Relaxed structures: Ba2Bi2O2Se3

A uniaxial stress strained Ba2Bi2O2Se3 along [010]. Positive strain is tensile. The atoms and the rest of the lattice relaxed, so that the only stress is the imposed one.

Ba2Bi2O2Se3 (C2/m), -1.5% uniaxial strain along [010], relaxed in PBEsol (VASP):
{"group": "C2/m", "cell": {"a": 14.034, "b": 4.107, "c": 9.781, "beta": 124.01}, "sites": [["Ba", "4i", 0.0988, 0, 0.8968], ["Bi", "4i", 0.1854, 0.5, 0.6297], ["O", "4i", 0.1873, 0.5, 0.8458], ["Se", "2c", 0, 0, 0.5], ["Se", "4i", 0.1388, 0.5, 0.2337]]}

Ba2Bi2O2Se3 (C2/m), -0.75% uniaxial strain along [010], relaxed in PBEsol (VASP):
{"group": "C2/m", "cell": {"a": 13.982, "b": 4.138, "c": 9.771, "beta": 123.98}, "sites": [["Ba", "4i", 0.0988, 0, 0.8964], ["Bi", "4i", 0.1853, 0.5, 0.6298], ["O", "4i", 0.1868, 0.5, 0.8458], ["Se", "2c", 0, 0, 0.5], ["Se", "4i", 0.1391, 0.5, 0.2337]]}

Ba2Bi2O2Se3 (C2/m), +0.75% uniaxial strain along [010], relaxed in PBEsol (VASP):
{"group": "C2/m", "cell": {"a": 13.878, "b": 4.201, "c": 9.752, "beta": 123.9}, "sites": [["Ba", "4i", 0.0988, 0, 0.8955], ["Bi", "4i", 0.1852, 0.5, 0.6301], ["O", "4i", 0.1858, 0.5, 0.8457], ["Se", "2c", 0, 0, 0.5], ["Se", "4i", 0.1398, 0.5, 0.2336]]}

Ba2Bi2O2Se3 (C2/m), +1.5% uniaxial strain along [010], relaxed in PBEsol (VASP):
{"group": "C2/m", "cell": {"a": 13.825, "b": 4.232, "c": 9.74, "beta": 123.86}, "sites": [["Ba", "4i", 0.0988, 0, 0.895], ["Bi", "4i", 0.1851, 0.5, 0.6301], ["O", "4i", 0.1854, 0.5, 0.8457], ["Se", "2c", 0, 0, 0.5], ["Se", "4i", 0.1401, 0.5, 0.2337]]}

Ba2Bi2O2Se3 (C2/m), +1.5% uniaxial strain along [010], other dimensions held, relaxed in PBEsol (VASP):
{"group": "C2/m", "cell": {"a": 13.93, "b": 4.232, "c": 9.761, "beta": 123.94}, "sites": [["Ba", "4i", 0.0992, 0, 0.8953], ["Bi", "4i", 0.1849, 0.5, 0.6306], ["O", "4i", 0.1855, 0.5, 0.8461], ["Se", "2c", 0, 0, 0.5], ["Se", "4i", 0.1411, 0.5, 0.234]]}
